Monoclinic CrAu5 from first principles

The starting structure is a calculated one from the Alexandria database (agm003195990).

Method
PBEsol: plane-wave DFT (our DFT code), gave the structure
HSE06: hybrid DFT (our DFT code), relaxed for itself
r2SCAN: meta-GGA DFT (VASP), at the PBEsol geometry

Computing times, on virtual CPUs of a shared AMD EPYC server
Method | k-points | One run
PBEsol (our DFT code) | 7×7×4 | 2.2 min on 2 CPUs
r2SCAN (VASP) | 7×7×4 | not given
HSEsol (our DFT code) | 7×7×4 | 1.9 min on 16 CPUs
HSE06 (our DFT code) | 7×7×4 | 2.1 min on 16 CPUs
PBEsol+DMFT (w2dynamics) | 12×8×6 | not given
One run is the wall time to compute the 12-atom cell from scratch, at fixed geometry with those k-points, plus any analysis of its bands, orbitals and charges, which differs between methods. DMFT's k-points and times are for primitive cells, which can have fewer atoms, and one run covers its bands and all the iterations of its loop.

A machine-learned potential finds that this structure, once disturbed, distorts and gains at least 21 meV per atom. The relaxed crystal lies within 0.1 Å of the higher symmetry Amm2. In a test of crystals so near a higher symmetry, about one in twenty had stopped over 1 meV per atom short of its minimum. HSE06 tends to make a metal's bands too wide and its moments too large, so a GGA is often nearer to measurement. The density of states is a broadened average over interpolated bands, and can be 20% or more from the value at the Fermi level itself. Bulk CrAu5 was computed with one antiparallel order, which can lower its symmetry. At its relaxed geometry under PBEsol, the parallel order ends about 220 meV per magnetic atom higher, and no other order was tried.

Structure
The crystal is monoclinic (Pm). Its 12-atom cell in POSCAR format:
CrAu5
1.0
-4.7316 2.8643 0.0095
4.7316 2.8643 0.0095
0 -1.4549 -7.3668
Cr Au
2 10
Direct
0.9981 0.9981 0.9968
0.4981 0.4981 0.9968
0.6675 0.6675 0.6717
0.8305 0.8305 0.3209
0.3606 0.8606 0.4408
0.5268 0.0268 0.1032
0.694 0.194 0.7766
0.1675 0.1675 0.6717
0.3305 0.3305 0.3209
0.8606 0.3606 0.4408
0.0268 0.5268 0.1032
0.194 0.694 0.7766

Stability
In PBEsol it is unstable against its elements.

Properties
Property | Method and value
Formation energy (eV/atom) | PBEsol gives 0.072, HSE06 gives −0.063
Volume per atom (Å³) | PBEsol gives 16.63, HSE06 gives 17.37
Density of states within 0.4 eV of E_F (states/eV per atom) | PBEsol gives 0.41, HSE06 gives 0.25, r2SCAN gives 0.33

It has no band gap in PBEsol. It has none in HSEsol or HSE06 either. The machine-learned potential SevenNet-l3i5 has no result, as its cell changes shape by over a third as it relaxes. Dynamical mean-field theory (PBEsol+DMFT in w2dynamics; U = 4.5 eV and J = 0.7 eV on Cr d) describes the paramagnet at 600 K. Such results depend on U and J. The paramagnet is a metal whose carriers scatter off the localised d electrons of Cr, so no mass enhancement is given. It has unscreened d moments of up to 4.4 μB.